Relaxed structures: K3Mo2Cl9

Biaxial strain was applied to K3Mo2Cl9 in the (0001) plane. Positive strain is tensile. Indices refer to the conventional cell of the ordered crystal (P63/mmc). The atoms and the rest of the lattice relaxed, so that the only stress is the imposed one.

K3Mo2Cl9 (P63/mmc), +1.2% biaxial strain in the (0001) plane, spin-polarized, relaxed in PBE (VASP):
{"group": "P6_3/mmc", "cell": {"a": 7.259, "c": 17.549}, "sites": [["Cl", "6h", 0.0053, 0.5026, 0.75], ["Cl", "12k", 0.1758, 0.3516, 0.5929], ["K", "2b", 0, 0, 0.25], ["K", "4f", "1/3", "2/3", 0.0587], ["Mo", "4f", "1/3", "2/3", 0.6713]]}

K3Mo2Cl9 (P63/mmc), +2.4% biaxial strain in the (0001) plane, spin-polarized, relaxed in PBE (VASP):
{"group": "P6_3/mmc", "cell": {"a": 7.345, "c": 17.466}, "sites": [["Cl", "6h", 0.0085, 0.5042, 0.75], ["Cl", "12k", 0.1772, 0.3545, 0.5926], ["K", "2b", 0, 0, 0.25], ["K", "4f", "1/3", "2/3", 0.0589], ["Mo", "4f", "1/3", "2/3", 0.6711]]}

K3Mo2Cl9 (P63/mmc), +3.6% biaxial strain in the (0001) plane, spin-polarized, relaxed in PBE (VASP):
{"group": "P6_3/mmc", "cell": {"a": 7.431, "c": 17.4}, "sites": [["Cl", "6h", 0.0118, 0.5059, 0.75], ["Cl", "12k", 0.1787, 0.3573, 0.5924], ["K", "2b", 0, 0, 0.25], ["K", "4f", "1/3", "2/3", 0.0588], ["Mo", "4f", "1/3", "2/3", 0.6709]]}

K3Mo2Cl9 (P63/mmc), +3.6% biaxial strain in the (0001) plane, other dimensions held, spin-polarized, relaxed in PBE (VASP):
{"group": "P6_3/mmc", "cell": {"a": 7.431, "c": 17.63}, "sites": [["Cl", "6h", 0.0126, 0.5063, 0.75], ["Cl", "12k", 0.1789, 0.3578, 0.5937], ["K", "2b", 0, 0, 0.25], ["K", "4f", "1/3", "2/3", 0.0562], ["Mo", "4f", "1/3", "2/3", 0.6717]]}
